Relaxed structures: HfO2

The amount of N in HfO2 was varied, by putting it in place of one O atom (4-fold site) in cells of 24 and 12 atoms. In each cell the atoms and the lattice relaxed.

N substituting for O (4-fold site) in HfO2 (P21/c), 6.25% N, spin-polarized, relaxed in PBE (Quantum ESPRESSO):
24
Lattice="4.2392 -0.0129 5.2851 -5.1475 5.2558 0.0098 -5.1263 -5.2349 0.0182" pbc="T T T"
O -2.315 1.341 0.137
O -7.453 1.424 0.13
O -5.693 -0.901 0.809
O -0.473 -0.884 0.817
Hf -8.995 0.234 1.133
Hf -3.939 0.232 1.098
Hf -1.669 -2.38 1.54
Hf -1.681 2.799 1.593
O -5.095 -3.517 1.874
O -5.117 1.731 1.864
O -3.269 -1.267 2.496
O -3.244 3.97 2.56
O -2.747 -3.982 2.784
O -2.798 1.276 2.763
O -0.932 -1.724 3.452
O -0.913 3.505 3.479
Hf -4.323 -2.881 3.772
Hf -4.369 2.416 3.767
Hf -2.149 -0.219 4.145
Hf 3.026 -0.244 4.198
O -5.54 0.904 4.519
O -0.416 0.886 4.507
N -3.726 -1.292 5.156
O 1.417 -1.332 5.167

N substituting for O (4-fold site) in HfO2 (P21/c), 12.5% N, spin-polarized, relaxed in PBE (Quantum ESPRESSO):
12
Lattice="5.1685 -0.0203 0.0145 -0.0205 5.2335 0.0058 -0.8741 0.0094 5.3365" pbc="T T T"
O 2.828 1.425 0.15
O 4.612 4.319 0.826
Hf 1.254 0.204 1.115
Hf 3.527 2.789 1.62
O 0.026 1.69 1.904
O 1.911 3.929 2.502
O 2.388 1.235 2.812
O 4.251 3.492 3.503
Hf 0.816 2.369 3.795
Hf 3.057 4.991 4.213
O -0.386 0.907 4.581
N 1.362 3.987 5.119
